Relaxed structures: Ti2W3

Biaxial strain was applied to Ti2W3 in the (010) plane. Positive strain is tensile. Indices refer to the conventional cell of the ordered crystal (Fmmm). On the cubic axes of the simpler crystal in which Ti and W aren't told apart, (010) is of the type {110}. The atoms and the rest of the lattice relaxed, so that the only stress is the imposed one.

Ti2W3 (Fmmm), relaxed in PBE+D3(BJ) (our DFT code):
{"group": "Fmmm", "cell": {"a": 3.146, "b": 4.491, "c": 22.165}, "sites": [["Ti", "8i", 0, 0, 0.0997], ["W", "4b", 0, 0, 0.5], ["W", "8i", 0, 0, 0.2996]]}

Ti2W3 (Fmmm), -0.75% biaxial strain in the (010) plane, relaxed in r2SCAN (our DFT code):
{"group": "Fmmm", "cell": {"a": 3.149, "b": 4.541, "c": 22.168}, "sites": [["Ti", "8i", 0, 0, 0.0999], ["W", "4b", 0, 0, 0.5], ["W", "8i", 0, 0, 0.2992]]}

Ti2W3 (Fmmm), -0.75% biaxial strain in the (010) plane, relaxed in PBE (VASP):
{"group": "Fmmm", "cell": {"a": 3.156, "b": 4.563, "c": 22.274}, "sites": [["Ti", "8i", 0, 0, 0.0998], ["W", "4b", 0, 0, 0.5], ["W", "8i", 0, 0, 0.2994]]}

Ti2W3 (Fmmm), -0.75% biaxial strain in the (010) plane, relaxed in PBE+D3(BJ) (our DFT code):
{"group": "Fmmm", "cell": {"a": 3.123, "b": 4.519, "c": 22.003}, "sites": [["Ti", "8i", 0, 0, 0.0995], ["W", "4b", 0, 0, 0.5], ["W", "8i", 0, 0, 0.2997]]}

Ti2W3 (Fmmm), -1.5% biaxial strain in the (010) plane, relaxed in r2SCAN (our DFT code):
{"group": "Fmmm", "cell": {"a": 3.126, "b": 4.574, "c": 22.001}, "sites": [["Ti", "8i", 0, 0, 0.0997], ["W", "4b", 0, 0, 0.5], ["W", "8i", 0, 0, 0.2992]]}

Ti2W3 (Fmmm), -1.5% biaxial strain in the (010) plane, relaxed in PBE (VASP):
{"group": "Fmmm", "cell": {"a": 3.133, "b": 4.595, "c": 22.106}, "sites": [["Ti", "8i", 0, 0, 0.0996], ["W", "4b", 0, 0, 0.5], ["W", "8i", 0, 0, 0.2994]]}

Ti2W3 (Fmmm), -1.5% biaxial strain in the (010) plane, relaxed in PBE+D3(BJ) (our DFT code):
{"group": "Fmmm", "cell": {"a": 3.1, "b": 4.55, "c": 21.837}, "sites": [["Ti", "8i", 0, 0, 0.0994], ["W", "4b", 0, 0, 0.5], ["W", "8i", 0, 0, 0.2998]]}

Ti2W3 (Fmmm), -2.25% biaxial strain in the (010) plane, relaxed in r2SCAN (our DFT code):
{"group": "Fmmm", "cell": {"a": 3.102, "b": 4.611, "c": 21.833}, "sites": [["Ti", "8i", 0, 0, 0.0995], ["W", "4b", 0, 0, 0.5], ["W", "8i", 0, 0, 0.2992]]}

Ti2W3 (Fmmm), -2.25% biaxial strain in the (010) plane, relaxed in PBE (VASP):
{"group": "Fmmm", "cell": {"a": 3.109, "b": 4.63, "c": 21.937}, "sites": [["Ti", "8i", 0, 0, 0.0995], ["W", "4b", 0, 0, 0.5], ["W", "8i", 0, 0, 0.2995]]}

Ti2W3 (Fmmm), -2.25% biaxial strain in the (010) plane, relaxed in PBE+D3(BJ) (our DFT code):
{"group": "Fmmm", "cell": {"a": 3.076, "b": 4.582, "c": 21.671}, "sites": [["Ti", "8i", 0, 0, 0.0992], ["W", "4b", 0, 0, 0.5], ["W", "8i", 0, 0, 0.2998]]}

Ti2W3 (Fmmm), -2.25% biaxial strain in the (010) plane, other dimensions held, relaxed in r2SCAN (our DFT code):
{"group": "Fmmm", "cell": {"a": 3.102, "b": 4.511, "c": 21.833}, "sites": [["Ti", "8i", 0, 0, 0.0996], ["W", "4b", 0, 0, 0.5], ["W", "8i", 0, 0, 0.2996]]}

Ti2W3 (Fmmm), -2.25% biaxial strain in the (010) plane, other dimensions held, relaxed in PBE (VASP):
{"group": "Fmmm", "cell": {"a": 3.109, "b": 4.532, "c": 21.937}, "sites": [["Ti", "8i", 0, 0, 0.0995], ["W", "4b", 0, 0, 0.5], ["W", "8i", 0, 0, 0.2998]]}

Ti2W3 (Fmmm), -2.25% biaxial strain in the (010) plane, other dimensions held, relaxed in PBE+D3(BJ) (our DFT code):
{"group": "Fmmm", "cell": {"a": 3.076, "b": 4.49, "c": 21.671}, "sites": [["Ti", "8i", 0, 0, 0.0992], ["W", "4b", 0, 0, 0.5], ["W", "8i", 0, 0, 0.3001]]}
